Monoclinic CsRbThGeS4 from first principles

CsRbThGeS4 was modelled from Rb2ThPbS4 (P2/m) by replacing 50% of the Rb by Cs in an ordered pattern, then replacing Pb by Ge.

HSE06: hybrid DFT (our DFT code), gave the structure
r2SCAN: meta-GGA DFT (our DFT code), relaxed for itself
r2SCAN+SOC: meta-GGA DFT (our DFT code), relaxed for itself

Computing times, on virtual CPUs of a shared AMD EPYC server
Method | k-points | One run
HSE06 (our DFT code) | 4×6×3 | 69 s on 2 CPUs
r2SCAN (our DFT code) | 4×6×3 | 51 s on 1 CPU
r2SCAN+SOC (our DFT code) | 4×6×3 | 58 s on 2 CPUs
mBEEF (VASP) | 4×6×3 | not given
B1WC (VASP) | 2×3×2 | not given
One run is the wall time to compute the 8-atom cell from scratch, at fixed geometry with those k-points, plus any analysis of its bands, orbitals and charges, which differs between methods.

A machine-learned potential finds that this structure, once disturbed, distorts and gains at least 48 meV per atom. The formation energy's elemental references include the S8 molecule.

The crystal is monoclinic (P2/m). Its primitive cell in extended XYZ format, in Å:
8
Lattice="7.1742 0 0.0001 0 4.1858 0 -2.3366 0 7.797" pbc="T T T"
S 0.081 0 5.346
S 4.757 0 2.451
S 1.24 2.093 2.441
S 3.598 2.093 5.356
Cs 0 0 0
Rb 3.587 2.093 0
Ge -1.168 2.093 3.899
Th 2.419 0 3.899

Property | Method and value
Band gap (eV) | HSE06 gives 2.37, r2SCAN gives 2.01, r2SCAN+SOC gives 2.01
Formation energy (eV/atom) | HSE06 gives −1.381, r2SCAN gives −1.480, r2SCAN+SOC gives −1.478
Volume per atom (Å³) | HSE06 gives 29.27, r2SCAN gives 29.41, r2SCAN+SOC gives 29.39
Harmonic-mean electron mass (m_e) | r2SCAN gives 0.725, r2SCAN+SOC gives 0.718
Harmonic-mean hole mass (m_e) | r2SCAN gives 0.67, r2SCAN+SOC gives 0.66

In HSE06 the gap is indirect.

At 0 K, HSE06 finds it unstable, with imaginary vibration at the zone centre (down to 108i cm⁻¹).